Relaxed structures: Zr3Sc3Ru2Pd4

Biaxial strain was applied to Zr3Sc3Ru2Pd4 in the (110) plane. Positive strain is tensile. Indices refer to the conventional cell of the ordered crystal (I4/mmm). On the tetragonal axes of the simpler crystal in which Zr and Sc aren't told apart, (110) is of the type {100}. The atoms and the rest of the lattice relaxed, so that the only stress is the imposed one.

Zr3Sc3Ru2Pd4 (I4/mmm), relaxed in r2SCAN (our DFT code):
{"group": "I4/mmm", "cell": {"a": 4.605, "c": 20.1}, "sites": [["Pd", "8g", 0, 0.5, 0.085], ["Ru", "4d", 0, 0.5, 0.25], ["Sc", "2b", 0, 0, 0.5], ["Sc", "4e", 0, 0, 0.1694], ["Zr", "2a", 0, 0, 0], ["Zr", "4e", 0, 0, 0.3281]]}

Zr3Sc3Ru2Pd4 (I4/mmm), relaxed in rVV10 (VASP):
{"group": "I4/mmm", "cell": {"a": 4.651, "c": 20.327}, "sites": [["Pd", "8g", 0, 0.5, 0.085], ["Ru", "4d", 0, 0.5, 0.25], ["Sc", "2b", 0, 0, 0.5], ["Sc", "4e", 0, 0, 0.1697], ["Zr", "2a", 0, 0, 0], ["Zr", "4e", 0, 0, 0.3282]]}

Zr3Sc3Ru2Pd4 (I4/mmm), relaxed in r2SCAN+SOC (our DFT code):
{"group": "I4/mmm", "cell": {"a": 4.607, "c": 20.09}, "sites": [["Pd", "8g", 0, 0.5, 0.085], ["Ru", "4d", 0, 0.5, 0.25], ["Sc", "2b", 0, 0, 0.5], ["Sc", "4e", 0, 0, 0.1693], ["Zr", "2a", 0, 0, 0], ["Zr", "4e", 0, 0, 0.3282]]}

Zr3Sc3Ru2Pd4 (I4/mmm), -1.6% biaxial strain in the (110) plane, relaxed in r2SCAN (our DFT code):
{"group": "Fmmm", "cell": {"a": 6.409, "b": 6.602, "c": 19.777}, "sites": [["Pd", "16j", 0.25, 0.25, 0.0849], ["Ru", "8f", 0.25, 0.25, 0.25], ["Sc", "4b", 0, 0, 0.5], ["Sc", "8i", 0, 0, 0.1692], ["Zr", "4a", 0, 0, 0], ["Zr", "8i", 0, 0, 0.3286]]}

Zr3Sc3Ru2Pd4 (I4/mmm), -1.6% biaxial strain in the (110) plane, relaxed in PBEsol (our DFT code):
{"group": "Fmmm", "cell": {"a": 6.348, "b": 6.547, "c": 19.625}, "sites": [["Pd", "16j", 0.25, 0.25, 0.0851], ["Ru", "8f", 0.25, 0.25, 0.25], ["Sc", "4b", 0, 0, 0.5], ["Sc", "8i", 0, 0, 0.1693], ["Zr", "4a", 0, 0, 0], ["Zr", "8i", 0, 0, 0.3286]]}

Zr3Sc3Ru2Pd4 (I4/mmm), -1.6% biaxial strain in the (110) plane, relaxed in r2SCAN+SOC (our DFT code):
{"group": "Fmmm", "cell": {"a": 6.411, "b": 6.606, "c": 19.769}, "sites": [["Pd", "16j", 0.25, 0.25, 0.0849], ["Ru", "8f", 0.25, 0.25, 0.25], ["Sc", "4b", 0, 0, 0.5], ["Sc", "8i", 0, 0, 0.169], ["Zr", "4a", 0, 0, 0], ["Zr", "8i", 0, 0, 0.3285]]}

Zr3Sc3Ru2Pd4 (I4/mmm), -1.6% biaxial strain in the (110) plane, relaxed in HSE06 (our DFT code):
{"group": "Fmmm", "cell": {"a": 6.406, "b": 6.588, "c": 19.796}, "sites": [["Pd", "16j", 0.25, 0.25, 0.0853], ["Ru", "8f", 0.25, 0.25, 0.25], ["Sc", "4b", 0, 0, 0.5], ["Sc", "8i", 0, 0, 0.1692], ["Zr", "4a", 0, 0, 0], ["Zr", "8i", 0, 0, 0.328]]}

Zr3Sc3Ru2Pd4 (I4/mmm), -0.8% biaxial strain in the (110) plane, relaxed in r2SCAN (our DFT code):
{"group": "Fmmm", "cell": {"a": 6.461, "b": 6.556, "c": 19.937}, "sites": [["Pd", "16j", 0.25, 0.25, 0.085], ["Ru", "8f", 0.25, 0.25, 0.25], ["Sc", "4b", 0, 0, 0.5], ["Sc", "8i", 0, 0, 0.1693], ["Zr", "4a", 0, 0, 0], ["Zr", "8i", 0, 0, 0.3284]]}

Zr3Sc3Ru2Pd4 (I4/mmm), -0.8% biaxial strain in the (110) plane, relaxed in PBEsol (our DFT code):
{"group": "Fmmm", "cell": {"a": 6.4, "b": 6.498, "c": 19.784}, "sites": [["Pd", "16j", 0.25, 0.25, 0.0852], ["Ru", "8f", 0.25, 0.25, 0.25], ["Sc", "4b", 0, 0, 0.5], ["Sc", "8i", 0, 0, 0.1694], ["Zr", "4a", 0, 0, 0], ["Zr", "8i", 0, 0, 0.3284]]}

Zr3Sc3Ru2Pd4 (I4/mmm), -0.8% biaxial strain in the (110) plane, relaxed in r2SCAN+SOC (our DFT code):
{"group": "Fmmm", "cell": {"a": 6.463, "b": 6.559, "c": 19.93}, "sites": [["Pd", "16j", 0.25, 0.25, 0.0849], ["Ru", "8f", 0.25, 0.25, 0.25], ["Sc", "4b", 0, 0, 0.5], ["Sc", "8i", 0, 0, 0.1692], ["Zr", "4a", 0, 0, 0], ["Zr", "8i", 0, 0, 0.3284]]}

Zr3Sc3Ru2Pd4 (I4/mmm), -0.8% biaxial strain in the (110) plane, relaxed in HSE06 (our DFT code):
{"group": "Fmmm", "cell": {"a": 6.458, "b": 6.548, "c": 19.956}, "sites": [["Pd", "16j", 0.25, 0.25, 0.0854], ["Ru", "8f", 0.25, 0.25, 0.25], ["Sc", "4b", 0, 0, 0.5], ["Sc", "8i", 0, 0, 0.1693], ["Zr", "4a", 0, 0, 0], ["Zr", "8i", 0, 0, 0.3278]]}

Zr3Sc3Ru2Pd4 (I4/mmm), +0.8% biaxial strain in the (110) plane, relaxed in r2SCAN (our DFT code):
{"group": "Fmmm", "cell": {"a": 6.47, "b": 6.565, "c": 20.259}, "sites": [["Pd", "16j", 0.25, 0.25, 0.0852], ["Ru", "8f", 0.25, 0.25, 0.25], ["Sc", "4b", 0, 0, 0.5], ["Sc", "8i", 0, 0, 0.1695], ["Zr", "4a", 0, 0, 0], ["Zr", "8i", 0, 0, 0.3279]]}

Zr3Sc3Ru2Pd4 (I4/mmm), +0.8% biaxial strain in the (110) plane, relaxed in PBEsol (our DFT code):
{"group": "Fmmm", "cell": {"a": 6.403, "b": 6.503, "c": 20.103}, "sites": [["Pd", "16j", 0.25, 0.25, 0.0854], ["Ru", "8f", 0.25, 0.25, 0.25], ["Sc", "4b", 0, 0, 0.5], ["Sc", "8i", 0, 0, 0.1697], ["Zr", "4a", 0, 0, 0], ["Zr", "8i", 0, 0, 0.328]]}

Zr3Sc3Ru2Pd4 (I4/mmm), +0.8% biaxial strain in the (110) plane, relaxed in r2SCAN+SOC (our DFT code):
{"group": "Fmmm", "cell": {"a": 6.47, "b": 6.567, "c": 20.252}, "sites": [["Pd", "16j", 0.25, 0.25, 0.0851], ["Ru", "8f", 0.25, 0.25, 0.25], ["Sc", "4b", 0, 0, 0.5], ["Sc", "8i", 0, 0, 0.1695], ["Zr", "4a", 0, 0, 0], ["Zr", "8i", 0, 0, 0.3279]]}

Zr3Sc3Ru2Pd4 (I4/mmm), +0.8% biaxial strain in the (110) plane, relaxed in HSE06 (our DFT code):
{"group": "Fmmm", "cell": {"a": 6.473, "b": 6.562, "c": 20.278}, "sites": [["Pd", "16j", 0.25, 0.25, 0.0856], ["Ru", "8f", 0.25, 0.25, 0.25], ["Sc", "4b", 0, 0, 0.5], ["Sc", "8i", 0, 0, 0.1696], ["Zr", "4a", 0, 0, 0], ["Zr", "8i", 0, 0, 0.3273]]}

Zr3Sc3Ru2Pd4 (I4/mmm), +1.6% biaxial strain in the (110) plane, relaxed in r2SCAN (our DFT code):
{"group": "Fmmm", "cell": {"a": 6.424, "b": 6.617, "c": 20.42}, "sites": [["Pd", "16j", 0.25, 0.25, 0.0854], ["Ru", "8f", 0.25, 0.25, 0.25], ["Sc", "4b", 0, 0, 0.5], ["Sc", "8i", 0, 0, 0.1697], ["Zr", "4a", 0, 0, 0], ["Zr", "8i", 0, 0, 0.3276]]}

Zr3Sc3Ru2Pd4 (I4/mmm), +1.6% biaxial strain in the (110) plane, relaxed in PBEsol (our DFT code):
{"group": "Fmmm", "cell": {"a": 6.352, "b": 6.554, "c": 20.263}, "sites": [["Pd", "16j", 0.25, 0.25, 0.0857], ["Ru", "8f", 0.25, 0.25, 0.25], ["Sc", "4b", 0, 0, 0.5], ["Sc", "8i", 0, 0, 0.1699], ["Zr", "4a", 0, 0, 0], ["Zr", "8i", 0, 0, 0.3277]]}

Zr3Sc3Ru2Pd4 (I4/mmm), +1.6% biaxial strain in the (110) plane, relaxed in rVV10 (VASP):
{"group": "Fmmm", "cell": {"a": 6.482, "b": 6.683, "c": 20.65}, "sites": [["Pd", "16j", 0.25, 0.25, 0.0853], ["Ru", "8f", 0.25, 0.25, 0.25], ["Sc", "4b", 0, 0, 0.5], ["Sc", "8i", 0, 0, 0.17], ["Zr", "4a", 0, 0, 0], ["Zr", "8i", 0, 0, 0.3277]]}

Zr3Sc3Ru2Pd4 (I4/mmm), +1.6% biaxial strain in the (110) plane, relaxed in r2SCAN+SOC (our DFT code):
{"group": "Fmmm", "cell": {"a": 6.42, "b": 6.619, "c": 20.412}, "sites": [["Pd", "16j", 0.25, 0.25, 0.0854], ["Ru", "8f", 0.25, 0.25, 0.25], ["Sc", "4b", 0, 0, 0.5], ["Sc", "8i", 0, 0, 0.1697], ["Zr", "4a", 0, 0, 0], ["Zr", "8i", 0, 0, 0.3276]]}

Zr3Sc3Ru2Pd4 (I4/mmm), +1.6% biaxial strain in the (110) plane, relaxed in HSE06 (our DFT code):
{"group": "Fmmm", "cell": {"a": 6.435, "b": 6.614, "c": 20.439}, "sites": [["Pd", "16j", 0.25, 0.25, 0.0859], ["Ru", "8f", 0.25, 0.25, 0.25], ["Sc", "4b", 0, 0, 0.5], ["Sc", "8i", 0, 0, 0.1698], ["Zr", "4a", 0, 0, 0], ["Zr", "8i", 0, 0, 0.327]]}

Zr3Sc3Ru2Pd4 (I4/mmm), +1.6% biaxial strain in the (110) plane, other dimensions held, relaxed in r2SCAN (our DFT code):
{"group": "Fmmm", "cell": {"a": 6.513, "b": 6.617, "c": 20.42}, "sites": [["Pd", "16j", 0.25, 0.25, 0.0851], ["Ru", "8f", 0.25, 0.25, 0.25], ["Sc", "4b", 0, 0, 0.5], ["Sc", "8i", 0, 0, 0.1696], ["Zr", "4a", 0, 0, 0], ["Zr", "8i", 0, 0, 0.3276]]}

Zr3Sc3Ru2Pd4 (I4/mmm), +1.6% biaxial strain in the (110) plane, other dimensions held, relaxed in PBEsol (our DFT code):
{"group": "Fmmm", "cell": {"a": 6.451, "b": 6.554, "c": 20.263}, "sites": [["Pd", "16j", 0.25, 0.25, 0.0854], ["Ru", "8f", 0.25, 0.25, 0.25], ["Sc", "4b", 0, 0, 0.5], ["Sc", "8i", 0, 0, 0.1698], ["Zr", "4a", 0, 0, 0], ["Zr", "8i", 0, 0, 0.3277]]}

Zr3Sc3Ru2Pd4 (I4/mmm), +1.6% biaxial strain in the (110) plane, other dimensions held, relaxed in r2SCAN+SOC (our DFT code):
{"group": "Fmmm", "cell": {"a": 6.515, "b": 6.619, "c": 20.412}, "sites": [["Pd", "16j", 0.25, 0.25, 0.0851], ["Ru", "8f", 0.25, 0.25, 0.25], ["Sc", "4b", 0, 0, 0.5], ["Sc", "8i", 0, 0, 0.1695], ["Zr", "4a", 0, 0, 0], ["Zr", "8i", 0, 0, 0.3276]]}

Zr3Sc3Ru2Pd4 (I4/mmm), +1.6% biaxial strain in the (110) plane, other dimensions held, relaxed in HSE06 (our DFT code):
{"group": "Fmmm", "cell": {"a": 6.51, "b": 6.614, "c": 20.439}, "sites": [["Pd", "16j", 0.25, 0.25, 0.0857], ["Ru", "8f", 0.25, 0.25, 0.25], ["Sc", "4b", 0, 0, 0.5], ["Sc", "8i", 0, 0, 0.1697], ["Zr", "4a", 0, 0, 0], ["Zr", "8i", 0, 0, 0.327]]}
